Computed properties of Ba2SrSO6 (Fm-3m)

This crystal was modelled from Ba2SrTeO6 (R-3) by replacing Te by S.

Method
PBEsol: plane-wave DFT (VASP), gave the structure
G0W0@PBE: many-body GW (VASP), at the PBEsol geometry
PET-MAD-S 1.6: machine-learned potential, relaxed for itself

Computing times, on virtual CPUs of a shared Intel Xeon server
Method | k-points | One run
PBEsol (VASP) | 5×5×5 | not given
r2SCAN (VASP) | 5×5×5 | not given
HSE06@PBE (GPAW) | 3×3×3 | 3.8 min on 2 CPUs
G0W0@PBE (VASP) | 2×2×2 | not given
PET-MAD-S 1.6 | n/a | under 1 s on 1 CPU
One run is the wall time to compute the 10-atom cell from scratch, at fixed geometry with those k-points, plus any analysis of its bands, orbitals and charges, which differs between methods.

The G0W0@PBE gap is rough, as its k-mesh is coarse. The formation energy's elemental references include the S8 molecule.

Structure
data_Ba2SrSO6
_symmetry_space_group_name_H-M 'Fm-3m'
_symmetry_Int_Tables_number 225
_cell_length_a 8.136
_cell_length_b 8.136
_cell_length_c 8.136
_cell_angle_alpha 90
_cell_angle_beta 90
_cell_angle_gamma 90
loop_
_atom_site_label
_atom_site_fract_x
_atom_site_fract_y
_atom_site_fract_z
O1 0 0 0.2918
Sr1 0 0 0
S1 0 0 0.5
Ba1 0.25 0.25 0.25

Sr has 6 O at 2.37 Å; S has 6 O at 1.69 Å.

Stability
At 0 K, PBEsol finds no imaginary vibration at the zone centre.

Properties
Property | Method and value
Band gap (eV) | PBEsol gives 3.59, G0W0@PBE gives 5.71
Formation energy (eV/atom) | PBEsol gives −2.329
Volume per atom (Å³) | PBEsol gives 13.46, PET-MAD-S 1.6 gives 13.62
Mean static permittivity | PBEsol gives 16.4
Bulk modulus (GPa) | PBEsol gives 126, PET-MAD-S 1.6 gives 125
Harmonic-mean electron mass (m_e) | PBEsol gives 0.493

In PBEsol the gap is direct; the valence edge is mainly O p; the conduction edge is mainly S s and O p.